Relaxed structures: TiSiC2

One point defect at a time was put into TiSiC2: C vacancy (site 2 of 6); Ti vacancy (site 1 of 3). The perfect cell has 36 atoms. Its lattice was held, and the atoms relaxed.

TiSiC2 (P3m1), relaxed in r2SCAN (VASP):
{"group": "P3m1", "cell": {"a": 3.194, "c": 15.904}, "sites": [["C", "1a", 0, 0, 0.3912], ["C", "1a", 0, 0, 0.8586], ["C", "1b", "1/3", "2/3", 0.2145], ["C", "1b", "1/3", "2/3", 0.546], ["C", "1c", "2/3", "1/3", 0.0364], ["C", "1c", "2/3", "1/3", 0.703], ["Si", "1a", 0, 0, 0.5081], ["Si", "1b", "1/3", "2/3", 0.6658], ["Si", "1c", "2/3", "1/3", 0.8233], ["Ti", "1a", 0, 0, 0.9895], ["Ti", "1b", "1/3", "2/3", 0.3437], ["Ti", "1c", "2/3", "1/3", 0.166]]}

A neutral C vacancy (site 2 of 6) in TiSiC2 (P3m1), 36-atom cell, spin-polarized, relaxed in r2SCAN (VASP):
{"group": "P31m", "cell": {"a": 5.533, "c": 15.904}, "sites": [["C", "1a", 0, 0, 0.1423], ["C", "2b", "1/3", "2/3", 0.1421], ["C", "2b", "1/3", "2/3", 0.6101], ["C", "3c", 0, 0.3333, 0.9614], ["C", "3c", 0, 0.3337, 0.2993], ["C", "3c", 0, 0.6673, 0.4577], ["C", "3c", 0, 0.6679, 0.7808], ["Si", "1a", 0, 0, 0.4954], ["Si", "2b", "1/3", "2/3", 0.4943], ["Si", "3c", 0, 0.3337, 0.1766], ["Si", "3c", 0, 0.668, 0.3356], ["Ti", "1a", 0, 0, 0.0083], ["Ti", "2b", "1/3", "2/3", 0.0082], ["Ti", "3c", 0, 0.3348, 0.831], ["Ti", "3c", 0, 0.669, 0.6564]]}

A neutral C vacancy (site 2 of 6) in TiSiC2 (P3m1), 36-atom cell, spin-polarized, relaxed in PBEsol (GPAW) (doubtful):
{"group": "P31m", "cell": {"a": 5.52, "c": 15.85}, "sites": [["C", "1a", 0, 0, 0.1413], ["C", "2b", "1/3", "2/3", 0.1411], ["C", "2b", "1/3", "2/3", 0.6122], ["C", "3c", 0, 0.3335, 0.9606], ["C", "3c", 0, 0.3339, 0.2995], ["C", "3c", 0, 0.6665, 0.7804], ["C", "3c", 0, 0.6678, 0.4588], ["Si", "1a", 0, 0, 0.4975], ["Si", "2b", "1/3", "2/3", 0.4951], ["Si", "3c", 0, 0.3337, 0.1757], ["Si", "3c", 0, 0.6681, 0.3357], ["Ti", "1a", 0, 0, 0.0071], ["Ti", "2b", "1/3", "2/3", 0.0073], ["Ti", "3c", 0, 0.3337, 0.8309], ["Ti", "3c", 0, 0.672, 0.6564]]}

A neutral Ti vacancy (site 1 of 3) in TiSiC2 (P3m1), 36-atom cell, spin-polarized, relaxed in r2SCAN (VASP):
{"group": "P31m", "cell": {"a": 5.533, "c": 15.904}, "sites": [["C", "1a", 0, 0, 0.4531], ["C", "1a", 0, 0, 0.8039], ["C", "2b", "1/3", "2/3", 0.4509], ["C", "2b", "1/3", "2/3", 0.7864], ["C", "3c", 0, 0.3335, 0.1412], ["C", "3c", 0, 0.344, 0.6054], ["C", "3c", 0, 0.6651, 0.9653], ["C", "3c", 0, 0.667, 0.2956], ["Si", "1a", 0, 0, 0.3327], ["Si", "2b", "1/3", "2/3", 0.3321], ["Si", "3c", 0, 0.3339, 0.4895], ["Si", "3c", 0, 0.6668, 0.1756], ["Ti", "2b", "1/3", "2/3", 0.6584], ["Ti", "3c", 0, 0.333, 0.0108], ["Ti", "3c", 0, 0.6556, 0.8362]]}

A neutral Ti vacancy (site 1 of 3) in TiSiC2 (P3m1), 36-atom cell, spin-polarized, relaxed in PBEsol (GPAW) (doubtful):
{"group": "P31m", "cell": {"a": 5.52, "c": 15.85}, "sites": [["C", "1a", 0, 0, 0.4522], ["C", "1a", 0, 0, 0.8018], ["C", "2b", "1/3", "2/3", 0.4536], ["C", "2b", "1/3", "2/3", 0.7841], ["C", "3c", 0, 0.326, 0.6082], ["C", "3c", 0, 0.3332, 0.1407], ["C", "3c", 0, 0.6654, 0.9647], ["C", "3c", 0, 0.6663, 0.2962], ["Si", "1a", 0, 0, 0.3322], ["Si", "2b", "1/3", "2/3", 0.3329], ["Si", "3c", 0, 0.3304, 0.4911], ["Si", "3c", 0, 0.6664, 0.1747], ["Ti", "2b", "1/3", "2/3", 0.6583], ["Ti", "3c", 0, 0.3325, 0.0094], ["Ti", "3c", 0, 0.6605, 0.835]]}
